Relaxed structures: Pb5S2SeTe2

In Pb5S2SeTe2, one S atom in 6 (site 1 of 2) was replaced by As, Br or Bi. All runs used one cell of 30 atoms, in which the atoms and the lattice relaxed.

Pb5S2SeTe2 (C2), relaxed in r2SCAN (our DFT code):
{"group": "C2", "cell": {"a": 7.673, "b": 22.07, "c": 4.39, "beta": 124.86}, "sites": [["Pb", "2a", 0, 0.1923, 0], ["Pb", "2a", 0, 0.4086, 0], ["Pb", "2a", 0, 0.5924, 0], ["Pb", "2a", 0, 0.8108, 0], ["Pb", "2a", 0, 0.9961, 0], ["S", "2b", 0, 0.4996, 0.5], ["S", "2b", 0, 0.904, 0.5], ["Se", "2b", 0, 0.0943, 0.5], ["Te", "2b", 0, 0.3012, 0.5], ["Te", "2b", 0, 0.7006, 0.5]]}

Pb5S2SeTe2 (C2), relaxed in PBEsol (our DFT code):
{"group": "C2", "cell": {"a": 7.575, "b": 21.78, "c": 4.334, "beta": 124.87}, "sites": [["Pb", "2a", 0, 0.1921, 0], ["Pb", "2a", 0, 0.4085, 0], ["Pb", "2a", 0, 0.5925, 0], ["Pb", "2a", 0, 0.8111, 0], ["Pb", "2a", 0, 0.996, 0], ["S", "2b", 0, 0.4997, 0.5], ["S", "2b", 0, 0.9039, 0.5], ["Se", "2b", 0, 0.0944, 0.5], ["Te", "2b", 0, 0.3007, 0.5], ["Te", "2b", 0, 0.7012, 0.5]]}

Pb5S2SeTe2 (C2), relaxed in rVV10 (VASP):
{"group": "C2", "cell": {"a": 7.754, "b": 22.316, "c": 4.435, "beta": 124.87}, "sites": [["Pb", "2a", 0, 0.192, 0], ["Pb", "2a", 0, 0.4089, 0], ["Pb", "2a", 0, 0.5921, 0], ["Pb", "2a", 0, 0.8114, 0], ["Pb", "2a", 0, 0.9958, 0], ["S", "2b", 0, 0.4996, 0.5], ["S", "2b", 0, 0.9042, 0.5], ["Se", "2b", 0, 0.0941, 0.5], ["Te", "2b", 0, 0.3011, 0.5], ["Te", "2b", 0, 0.7008, 0.5]]}

As substituting for S (site 1 of 2) in Pb5S2SeTe2 (C2), 1 in 6, relaxed in r2SCAN (our DFT code):
30
Lattice="4.3675 6.2748 0 8.751 -6.286 0 2.1837 3.1374 -11.0805" pbc="T T T"
As 10.932 -0.009 -11.075
S 6.553 0.072 -11.066
S 6.56 6.195 -11.066
Pb 10.949 -3.02 -10.995
Pb 10.915 3.002 -10.995
Pb 6.557 3.134 -10.999
Pb 8.73 -0.025 -9.083
Pb 4.383 6.293 -9.083
Pb 8.74 6.271 -9.085
S 4.361 3.127 -8.948
S 8.752 3.14 -8.948
S 13.116 3.128 -8.935
Pb 2.183 3.137 -6.913
Pb 6.557 3.134 -6.909
Pb 10.93 3.13 -6.913
Te 10.932 -0.009 -6.655
Te 6.535 -0.006 -6.639
Te 6.578 6.274 -6.639
Te 4.397 3.135 -4.466
Te 8.716 3.132 -4.466
Te 8.748 -3.147 -4.446
Pb 4.373 -0.004 -4.261
Pb 8.752 -0.007 -4.25
Pb 13.112 -0.011 -4.25
Se 2.189 -0.007 -2.093
Se 6.557 -0.001 -2.093
Se 10.932 -0.009 -2.111
Pb 6.552 -3.148 -2.023
Pb 2.194 3.141 -2.023
Pb 6.557 3.134 -2.019

As substituting for S (site 1 of 2) in Pb5S2SeTe2 (C2), 1 in 6, relaxed in PBEsol (our DFT code):
30
Lattice="4.3083 6.1859 0 8.6487 -6.2083 0 2.1542 3.093 -10.9391" pbc="T T T"
S 6.472 0.048 -10.935
Pb 6.473 3.086 -10.85
S 6.475 6.124 -10.935
Pb 10.809 -3.015 -10.845
Pb 10.786 2.978 -10.845
Pb 8.625 -0.035 -8.958
Pb 4.322 6.206 -8.958
Pb 8.627 6.178 -8.959
S 4.313 3.077 -8.838
S 8.634 3.094 -8.838
S 12.952 3.074 -8.826
Pb 2.157 3.091 -6.82
Pb 6.473 3.086 -6.837
Pb 10.79 3.08 -6.82
Te 10.798 -0.019 -6.566
Te 6.456 -0.012 -6.549
Te 6.491 6.183 -6.549
Te 8.643 -3.112 -4.41
Te 4.338 3.09 -4.428
Te 8.608 3.081 -4.428
Pb 4.319 -0.007 -4.184
Pb 8.639 -0.014 -4.186
Pb 4.307 6.185 -4.186
Se 2.162 -0.009 -2.07
Se 6.477 -0.006 -2.07
Se 10.798 -0.019 -2.082
Pb 6.468 -3.111 -2
Pb 2.17 3.096 -2
Pb 6.473 3.086 -1.991
As 8.643 -3.112 -0.001

Br substituting for S (site 1 of 2) in Pb5S2SeTe2 (C2), 1 in 6, relaxed in r2SCAN (our DFT code):
30
Lattice="4.4319 6.3106 0 8.9355 -6.3607 0 2.216 3.1553 -11.0105" pbc="T T T"
S 6.673 0.003 -10.993
S 6.671 6.275 -10.993
Pb 6.672 3.139 -10.934
Pb 11.161 3.439 -10.921
Pb 6.615 9.149 -10.921
Pb 8.888 6.294 -8.964
S 4.451 3.144 -8.889
S 8.893 3.133 -8.889
S 13.355 3.114 -8.887
Pb 8.792 0.036 -8.845
Pb 4.552 6.241 -8.845
Pb 6.672 3.139 -6.953
Pb 11.124 -3.19 -6.92
Pb 11.155 3.107 -6.92
Te 6.657 -0.025 -6.598
Te 11.14 -0.042 -6.626
Te 6.687 6.302 -6.598
Te 8.924 -3.197 -4.415
Te 4.473 3.145 -4.441
Te 8.871 3.132 -4.441
Pb 8.924 -0.046 -4.19
Pb 13.355 -0.037 -4.19
Pb 4.456 -0.017 -4.125
Pb 6.579 -3.17 -2.203
Pb 2.332 3.137 -2.203
Se 2.221 -0.013 -2.063
Se 6.691 -0.02 -2.063
Se 11.14 -0.042 -2.064
Pb 6.672 3.139 -2.085
Br 8.924 -3.197 0

Br substituting for S (site 1 of 2) in Pb5S2SeTe2 (C2), 1 in 6, relaxed in PBEsol (our DFT code):
30
Lattice="4.3704 6.222 0 8.8237 -6.28 0 2.1852 3.111 -10.8495" pbc="T T T"
Pb 6.583 3.092 -10.763
Pb 11 3.364 -10.748
Pb 6.537 9.041 -10.748
S 4.377 3.095 -8.774
S 8.789 3.089 -8.774
S 13.18 3.063 -8.761
Pb 8.768 6.203 -8.83
Pb 8.682 0.005 -8.719
Pb 4.484 6.178 -8.719
Pb 6.583 3.092 -6.852
Pb 10.985 -3.159 -6.793
Pb 11.005 3.063 -6.793
Te 6.559 -0.026 -6.484
Te 10.995 -0.048 -6.525
Te 6.608 6.209 -6.484
Te 8.81 -3.159 -4.371
Te 4.425 3.099 -4.412
Te 8.741 3.084 -4.412
Pb 4.398 -0.019 -4.06
Pb 8.811 -0.05 -4.126
Pb 13.179 -0.047 -4.126
Pb 6.484 -3.137 -2.16
Pb 2.312 3.099 -2.16
Se 2.182 -0.01 -2.029
Se 6.614 -0.029 -2.029
Se 10.995 -0.048 -2.036
Pb 6.583 3.092 -2.041
Br 8.81 -3.159 -0.012
S 4.406 -3.098 -0.001
S 4.39 3.06 -0.001

Bi substituting for S (site 1 of 2) in Pb5S2SeTe2 (C2), 1 in 6, relaxed in r2SCAN (our DFT code):
30
Lattice="4.4032 6.3186 0 8.8236 -6.3306 0 2.2016 3.1593 -11.0989" pbc="T T T"
S 6.585 0.096 -11.091
S 6.636 6.214 -11.091
Pb 2.216 3.12 -10.995
Pb 6.611 3.155 -11.017
Pb 11.005 3.191 -10.995
Pb 8.812 6.315 -9.079
Pb 8.704 0.011 -8.988
S 4.412 3.139 -8.965
S 8.809 3.171 -8.965
Pb 4.517 6.3 -8.988
S 13.224 3.149 -8.925
Pb 10.999 -3.157 -6.922
Pb 11.046 3.137 -6.922
Pb 6.611 3.155 -6.94
Te 11.022 -0.01 -6.678
Te 6.561 -0.006 -6.627
Te 6.661 6.317 -6.627
Te 8.821 -3.169 -4.462
Te 4.465 3.158 -4.516
Te 8.756 3.153 -4.516
Pb 4.409 -0.004 -4.233
Pb 8.835 -0.024 -4.238
Pb 13.21 0.004 -4.238
Pb 6.479 -3.161 -2.137
Se 2.207 -0.012 -2.103
Se 6.611 0.004 -2.103
Se 11.022 -0.01 -2.127
Pb 2.339 3.153 -2.137
Pb 6.611 3.155 -2.036
Bi 8.821 -3.169 -0.02

Bi substituting for S (site 1 of 2) in Pb5S2SeTe2 (C2), 1 in 6, relaxed in PBEsol (our DFT code):
30
Lattice="4.3417 6.2309 0 8.7079 -6.248 0 2.1709 3.1154 -10.9619" pbc="T T T"
S 6.503 0.08 -10.954
S 6.539 6.14 -10.954
Pb 6.521 3.11 -10.88
Pb 10.868 3.168 -10.858
Pb 6.515 9.282 -10.858
Pb 8.692 6.225 -8.96
Pb 8.585 -0.004 -8.871
S 4.35 3.087 -8.856
S 8.691 3.133 -8.856
Pb 4.456 6.223 -8.871
S 13.046 3.101 -8.817
Pb 6.521 3.11 -6.89
Pb 10.866 -3.122 -6.839
Pb 10.883 3.094 -6.839
Te 10.875 -0.014 -6.584
Te 6.466 -0.01 -6.525
Te 6.576 6.229 -6.525
Te 4.417 3.114 -4.481
Te 8.625 3.105 -4.481
Te 8.704 -3.13 -4.418
Pb 4.35 -0.006 -4.151
Pb 8.711 -0.024 -4.186
Pb 13.038 -0.005 -4.186
Pb 6.389 -3.122 -2.123
Se 2.173 -0.015 -2.068
Se 6.526 0.003 -2.068
Se 10.875 -0.014 -2.092
Pb 2.311 3.11 -2.123
Pb 6.521 3.11 -2.015
Bi 8.704 -3.13 -0.025

Bi substituting for S (site 1 of 2) in Pb5S2SeTe2 (C2), 1 in 6, relaxed in rVV10 (VASP):
30
Lattice="4.4488 6.3849 0 8.9246 -6.4038 0 2.2244 3.1925 -11.235" pbc="T T T"
S 6.656 0.083 -11.225
S 6.708 6.289 -11.225
Pb 6.682 3.186 -11.146
Pb 11.136 3.25 -11.126
Pb 6.678 9.508 -11.126
Pb 8.907 6.379 -9.193
Pb 8.795 -0.012 -9.093
S 4.46 3.161 -9.078
S 8.905 3.211 -9.078
Pb 4.57 6.385 -9.093
S 13.369 3.177 -9.04
Pb 6.682 3.186 -7.063
Pb 11.138 -3.199 -7.015
Pb 11.151 3.168 -7.015
Te 11.144 -0.016 -6.759
Te 6.631 -0.011 -6.698
Te 6.734 6.384 -6.698
Te 4.521 3.192 -4.584
Te 8.844 3.18 -4.584
Te 8.92 -3.208 -4.523
Pb 4.458 -0.006 -4.258
Pb 8.928 -0.027 -4.287
Pb 13.361 -0.004 -4.287
Pb 6.545 -3.2 -2.174
Pb 2.37 3.187 -2.174
Se 2.228 -0.017 -2.119
Se 6.688 0.004 -2.119
Se 11.144 -0.016 -2.139
Pb 6.682 3.186 -2.054
Bi 8.92 -3.208 -0.022
